Relaxed structures: ZnSiN2

Biaxial strain was applied to ZnSiN2 in the (010) plane. Positive strain is tensile. Indices refer to the conventional cell of the ordered crystal (Pna21). The atoms and the rest of the lattice relaxed, so that the only stress is the imposed one.

ZnSiN2 (Pna21), relaxed in PBE (VASP):
{"group": "Pna2_1", "cell": {"a": 5.283, "b": 6.31, "c": 5.072}, "sites": [["N", "4a", 0.0549, 0.5983, 0.1488], ["N", "4a", 0.1084, 0.1524, 0.0888], ["Si", "4a", 0.0722, 0.6251, 0.4939], ["Zn", "4a", 0.0841, 0.1246, 0.4945]]}

ZnSiN2 (Pna21), -2% biaxial strain in the (010) plane, relaxed in PBE (VASP):
{"group": "Pna2_1", "cell": {"a": 5.178, "b": 6.404, "c": 4.971}, "sites": [["N", "4a", 0.0529, 0.5978, 0.146], ["N", "4a", 0.1038, 0.1529, 0.0889], ["Si", "4a", 0.0729, 0.6251, 0.4945], ["Zn", "4a", 0.0803, 0.1246, 0.4966]]}

ZnSiN2 (Pna21), -1% biaxial strain in the (010) plane, relaxed in PBE (VASP):
{"group": "Pna2_1", "cell": {"a": 5.23, "b": 6.355, "c": 5.021}, "sites": [["N", "4a", 0.054, 0.5981, 0.1474], ["N", "4a", 0.1062, 0.1526, 0.0889], ["Si", "4a", 0.0726, 0.6251, 0.4942], ["Zn", "4a", 0.0822, 0.1246, 0.4954]]}

ZnSiN2 (Pna21), +1% biaxial strain in the (010) plane, relaxed in PBE (VASP):
{"group": "Pna2_1", "cell": {"a": 5.336, "b": 6.269, "c": 5.123}, "sites": [["N", "4a", 0.0556, 0.5986, 0.1501], ["N", "4a", 0.1105, 0.1521, 0.0886], ["Si", "4a", 0.0718, 0.6252, 0.4937], ["Zn", "4a", 0.0859, 0.1246, 0.4937]]}

ZnSiN2 (Pna21), +2% biaxial strain in the (010) plane, relaxed in PBE (VASP):
{"group": "Pna2_1", "cell": {"a": 5.389, "b": 6.232, "c": 5.174}, "sites": [["N", "4a", 0.0561, 0.5989, 0.1513], ["N", "4a", 0.1126, 0.1519, 0.0881], ["Si", "4a", 0.0714, 0.6252, 0.4935], ["Zn", "4a", 0.0874, 0.1246, 0.4931]]}

ZnSiN2 (Pna21), +2% biaxial strain in the (010) plane, other dimensions held, relaxed in PBE (VASP):
{"group": "Pna2_1", "cell": {"a": 5.389, "b": 6.31, "c": 5.174}, "sites": [["N", "4a", 0.055, 0.598, 0.1508], ["N", "4a", 0.1119, 0.1527, 0.0876], ["Si", "4a", 0.0712, 0.6252, 0.4936], ["Zn", "4a", 0.0866, 0.1247, 0.494]]}
